Relaxed structures: Cs3KCl4

One point defect at a time was put into Cs3KCl4: K vacancy; Cs-on-K antisite. The perfect cell has 32 atoms. Its lattice was held, and the atoms relaxed.

Cs3KCl4 (Cmmm), relaxed in r2SCAN+D3(BJ)-ATM (our DFT code):
{"group": "Cmmm", "cell": {"a": 9.649, "b": 13.596, "c": 4.795}, "sites": [["Cl", "4h", 0.2316, 0.5, 0.5], ["Cl", "4i", 0, 0.2609, 0], ["Cs", "2a", 0, 0, 0], ["Cs", "4f", 0.25, 0.25, 0.5], ["K", "2b", 0, 0.5, 0]]}

Cs3KCl4 (Cmmm), relaxed in LDA (SIESTA):
{"group": "Cmmm", "cell": {"a": 9.255, "b": 13.08, "c": 4.631}, "sites": [["Cl", "4h", 0.2329, 0.5, 0.5], ["Cl", "4i", 0, 0.2597, 0], ["Cs", "2a", 0, 0, 0], ["Cs", "4f", 0.25, 0.25, 0.5], ["K", "2b", 0, 0.5, 0]]}

A neutral K vacancy in Cs3KCl4 (Cmmm), 32-atom cell, spin-polarized, relaxed in r2SCAN (our DFT code):
{"group": "Immm", "cell": {"a": 9.707, "b": 13.683, "c": 19.311}, "sites": [["Cl", "4g", 0, 0.2592, 0], ["Cl", "4h", 0, 0.2388, 0.5], ["Cl", "8l", 0, 0.2623, 0.2507], ["Cl", "8m", 0.2241, 0.5, 0.121], ["Cl", "8m", 0.2432, 0, 0.1408], ["Cs", "2a", 0, 0, 0], ["Cs", "2c", 0, 0, 0.5], ["Cs", "4i", 0, 0, 0.2646], ["Cs", "16o", 0.2492, 0.2464, 0.1247], ["K", "2d", 0, 0.5, 0], ["K", "4j", 0, 0.5, 0.2498]]}

A neutral K vacancy in Cs3KCl4 (Cmmm), 32-atom cell, spin-polarized, relaxed in PBEsol (our DFT code):
{"group": "Immm", "cell": {"a": 9.566, "b": 13.497, "c": 19.071}, "sites": [["Cl", "4g", 0, 0.2576, 0], ["Cl", "4h", 0, 0.2387, 0.5], ["Cl", "8l", 0, 0.2612, 0.2507], ["Cl", "8m", 0.2263, 0.5, 0.1215], ["Cl", "8m", 0.2421, 0, 0.1398], ["Cs", "2a", 0, 0, 0], ["Cs", "2c", 0, 0, 0.5], ["Cs", "4i", 0, 0, 0.2632], ["Cs", "16o", 0.2497, 0.2462, 0.1246], ["K", "2d", 0, 0.5, 0], ["K", "4j", 0, 0.5, 0.2506]]}

A neutral K vacancy in Cs3KCl4 (Cmmm), 32-atom cell, spin-polarized, relaxed in r2SCAN+D3(BJ)-ATM (our DFT code):
{"group": "Immm", "cell": {"a": 9.649, "b": 13.596, "c": 19.179}, "sites": [["Cl", "4g", 0, 0.2598, 0], ["Cl", "4h", 0, 0.2396, 0.5], ["Cl", "8l", 0, 0.2626, 0.2505], ["Cl", "8m", 0.2231, 0.5, 0.1211], ["Cl", "8m", 0.2442, 0, 0.1406], ["Cs", "2a", 0, 0, 0], ["Cs", "2c", 0, 0, 0.5], ["Cs", "4i", 0, 0, 0.265], ["Cs", "16o", 0.2496, 0.2463, 0.1246], ["K", "2d", 0, 0.5, 0], ["K", "4j", 0, 0.5, 0.2499]]}

A neutral K vacancy in Cs3KCl4 (Cmmm), 32-atom cell, spin-polarized, relaxed in LDA (SIESTA):
{"group": "Immm", "cell": {"a": 9.255, "b": 13.08, "c": 18.523}, "sites": [["Cl", "4g", 0, 0.2587, 0], ["Cl", "4h", 0, 0.2426, 0.5], ["Cl", "8l", 0, 0.2612, 0.2501], ["Cl", "8m", 0.2252, 0.5, 0.1221], ["Cl", "8m", 0.2452, 0, 0.138], ["Cs", "2a", 0, 0, 0], ["Cs", "2c", 0, 0, 0.5], ["Cs", "4i", 0, 0, 0.2616], ["Cs", "16o", 0.2493, 0.2535, 0.3757], ["K", "2d", 0, 0.5, 0], ["K", "4j", 0, 0.5, 0.2509]]}

A neutral Cs-on-K antisite in Cs3KCl4 (Cmmm), 32-atom cell, relaxed in r2SCAN (our DFT code):
{"group": "Immm", "cell": {"a": 9.707, "b": 13.683, "c": 19.311}, "sites": [["Cl", "4g", 0, 0.2582, 0], ["Cl", "4h", 0, 0.2487, 0.5], ["Cl", "8l", 0, 0.2624, 0.2514], ["Cl", "8m", 0.2278, 0.5, 0.1231], ["Cl", "8m", 0.2443, 0.5, 0.3675], ["Cs", "2a", 0, 0, 0], ["Cs", "2b", 0, 0.5, 0.5], ["Cs", "2c", 0, 0, 0.5], ["Cs", "4i", 0, 0, 0.2566], ["Cs", "16o", 0.2476, 0.2507, 0.1257], ["K", "2d", 0, 0.5, 0], ["K", "4j", 0, 0.5, 0.2476]]}

A neutral Cs-on-K antisite in Cs3KCl4 (Cmmm), 32-atom cell, relaxed in PBEsol (our DFT code):
{"group": "Immm", "cell": {"a": 9.566, "b": 13.497, "c": 19.071}, "sites": [["Cl", "4g", 0, 0.2572, 0], ["Cl", "4h", 0, 0.2488, 0.5], ["Cl", "8l", 0, 0.261, 0.2512], ["Cl", "8m", 0.2301, 0.5, 0.1235], ["Cl", "8m", 0.245, 0.5, 0.3685], ["Cs", "2a", 0, 0, 0], ["Cs", "2b", 0, 0.5, 0.5], ["Cs", "2c", 0, 0, 0.5], ["Cs", "4i", 0, 0, 0.2555], ["Cs", "16o", 0.2478, 0.2507, 0.1256], ["K", "2d", 0, 0.5, 0], ["K", "4j", 0, 0.5, 0.2478]]}

A neutral Cs-on-K antisite in Cs3KCl4 (Cmmm), 32-atom cell, relaxed in r2SCAN+D3(BJ)-ATM (our DFT code):
{"group": "Immm", "cell": {"a": 9.649, "b": 13.596, "c": 19.179}, "sites": [["Cl", "4g", 0, 0.2586, 0], ["Cl", "4h", 0, 0.2488, 0.5], ["Cl", "8l", 0, 0.2626, 0.2514], ["Cl", "8m", 0.227, 0.5, 0.123], ["Cl", "8m", 0.2442, 0.5, 0.3672], ["Cs", "2a", 0, 0, 0], ["Cs", "2b", 0, 0.5, 0.5], ["Cs", "2c", 0, 0, 0.5], ["Cs", "4i", 0, 0, 0.2572], ["Cs", "16o", 0.2476, 0.2507, 0.1257], ["K", "2d", 0, 0.5, 0], ["K", "4j", 0, 0.5, 0.2476]]}

A neutral Cs-on-K antisite in Cs3KCl4 (Cmmm), 32-atom cell, relaxed in LDA (SIESTA):
{"group": "Immm", "cell": {"a": 9.255, "b": 13.08, "c": 18.523}, "sites": [["Cl", "4g", 0, 0.258, 0], ["Cl", "4h", 0, 0.2491, 0.5], ["Cl", "8l", 0, 0.261, 0.2511], ["Cl", "8m", 0.2288, 0.5, 0.1234], ["Cl", "8m", 0.2444, 0.5, 0.3683], ["Cs", "2a", 0, 0, 0], ["Cs", "2b", 0, 0.5, 0.5], ["Cs", "2c", 0, 0, 0.5], ["Cs", "4i", 0, 0, 0.256], ["Cs", "16o", 0.248, 0.2506, 0.1255], ["K", "2d", 0, 0.5, 0], ["K", "4j", 0, 0.5, 0.2484]]}
